Relaxed structures: VCrCl6

In a sheet of VCrCl6, every Cl atom was replaced by F, Br or I. Each began in the structure of VCrCl6, and the atoms and the in-plane lattice relaxed within its symmetry.

A sheet of VCrF6, spin-polarized, relaxed in PBEsol (VASP):
8
Lattice="0 5.1785 0 -4.4847 -2.5892 0 0 0 15.1177" pbc="T T F"
F -4.35 -0.744 6.538
F -3.181 1.82 6.538
F -1.501 4.139 6.538
V -3.011 -1.714 7.559
Cr -0.021 3.464 7.559
F -3.181 -0.069 8.58
F -4.35 2.494 8.58
F -1.501 2.79 8.58

A sheet of VCrBr6, spin-polarized, relaxed in PBEsol (VASP):
8
Lattice="0 6.3305 0 -5.4824 -3.1653 0 0 0 15.8359" pbc="T T F"
Br -5.392 -0.955 6.488
Br -3.812 2.183 6.488
Br -1.838 5.147 6.488
V -3.681 -2.095 7.918
Cr -0.026 4.235 7.918
Br -3.812 -0.043 9.348
Br -5.392 3.095 9.348
Br -1.838 3.323 9.348

A sheet of VCrI6, spin-polarized, relaxed in PBEsol (VASP):
8
Lattice="0 6.8439 0 -5.927 -3.422 0 0 0 16.1094" pbc="T T F"
I -5.836 -1.038 6.502
I -4.113 2.357 6.502
I -1.988 5.573 6.502
V -3.979 -2.265 8.055
Cr -0.028 4.579 8.055
I -4.113 -0.043 9.608
I -5.836 3.352 9.608
I -1.988 3.584 9.608

A sheet of VCrBr6, held on the lattice of VCrCl6, spin-polarized, relaxed in PBEsol (VASP):
8
Lattice="0 5.9772 0 -5.1764 -2.9886 0 0 0 15.6961" pbc="T T F"
Br -5.173 -0.948 6.368
Br -3.518 2.013 6.368
Br -1.734 4.954 6.368
V -3.475 -1.978 7.848
Cr -0.024 3.999 7.848
Br -3.518 0.007 9.328
Br -5.173 2.969 9.328
Br -1.734 3.043 9.328
